Relaxed structures: FeCo

Films of FeCo with (110) faces were cut to different thicknesses. Each has the bulk's composition, and bare surfaces. The in-plane lattice was held at the bulk's, and all atoms relaxed.

The (110) surface of FeCo (Pm-3m), 4.0 Å film, spin-polarized, relaxed in PBEsol (GPAW):
4
Lattice="2.8108 0 0 0 3.975 0 0 0 14.9794" pbc="T T F"
Fe 1.405 0 6.493
Co 0 1.988 6.607
Co 0 0 8.372
Fe 1.405 1.988 8.487

The (110) surface of FeCo (Pm-3m), 5.9 Å film, spin-polarized, relaxed in PBEsol (GPAW):
6
Lattice="2.8108 0 0 0 3.975 0 0 0 16.9588" pbc="T T F"
Fe 1.405 0 6.475
Co 0 1.988 6.583
Co 0 0 8.479
Fe 1.405 1.988 8.479
Co 0 1.988 10.376
Fe 1.405 0 10.484

The (110) surface of FeCo (Pm-3m), 7.9 Å film, spin-polarized, relaxed in PBEsol (GPAW):
8
Lattice="2.8108 0 0 0 3.975 0 0 0 18.9382" pbc="T T F"
Fe 1.405 0 6.46
Co 0 1.988 6.595
Co 0 0 8.462
Fe 1.405 1.988 8.471
Fe 1.405 0 10.467
Co 0 1.988 10.476
Co 0 0 12.343
Fe 1.405 1.988 12.478

The (110) surface of FeCo (Pm-3m), 9.9 Å film, spin-polarized, relaxed in PBEsol (GPAW):
10
Lattice="2.8108 0 0 0 3.975 0 0 0 20.9176" pbc="T T F"
Fe 1.405 0 6.455
Co 0 1.988 6.596
Co 0 0 8.466
Fe 1.405 1.988 8.463
Fe 1.405 0 10.459
Co 0 1.988 10.459
Co 0 0 12.451
Fe 1.405 1.988 12.454
Co 0 1.988 14.322
Fe 1.405 0 14.463
